Relaxed structures: W3RuIr2

Films of W3RuIr2 were cut with (110) or (101) faces. Each has the bulk's composition, and bare surfaces. Indices refer to the conventional cell of the ordered crystal (P4/mmm). On the tetragonal axes of the simpler crystal in which Ru and Ir aren't told apart, (110) is of the type {110} and (101) is of the type {301}. The in-plane lattice was held at the bulk's, and all atoms relaxed.

The (110) surface of W3RuIr2 (P4/mmm), 7.8 Å film, relaxed in r2SCAN:
24
Lattice="11.6316 0 0 0 3.9125 0 0 0 18.8421" pbc="T T F"
Ru 5.816 0 6.489
Ir 1.965 0 6.576
Ir 9.667 0 6.576
W 0 1.956 6.591
W 3.941 1.956 6.635
W 7.69 1.956 6.635
W 0 0 8.355
W 3.9 0 8.402
W 7.731 0 8.402
Ir 1.929 1.956 8.448
Ru 5.816 1.956 8.439
Ir 9.703 1.956 8.448
Ir 1.929 0 10.394
Ru 5.816 0 10.403
Ir 9.703 0 10.394
W 3.9 1.956 10.44
W 7.731 1.956 10.44
W 0 1.956 10.487
W 3.941 0 12.207
W 7.69 0 12.207
W 0 0 12.251
Ir 1.965 1.956 12.266
Ir 9.667 1.956 12.266
Ru 5.816 1.956 12.353

The (110) surface of W3RuIr2 (P4/mmm), 7.8 Å film, relaxed in PBEsol:
24
Lattice="11.6011 0 0 0 3.8947 0 0 0 18.8421" pbc="T T F"
Ru 5.801 0 6.522
Ir 1.953 0 6.588
Ir 9.648 0 6.588
W 0 1.947 6.596
W 3.931 1.947 6.638
W 7.671 1.947 6.638
W 0 0 8.369
W 3.887 0 8.407
W 7.714 0 8.407
Ir 1.924 1.947 8.452
Ru 5.801 1.947 8.45
Ir 9.677 1.947 8.452
Ir 1.924 0 10.391
Ru 5.801 0 10.392
Ir 9.677 0 10.391
W 3.887 1.947 10.435
W 7.714 1.947 10.435
W 0 1.947 10.473
W 0 0 12.246
W 3.931 0 12.204
W 7.671 0 12.204
Ir 1.953 1.947 12.254
Ru 5.801 1.947 12.32
Ir 9.648 1.947 12.254
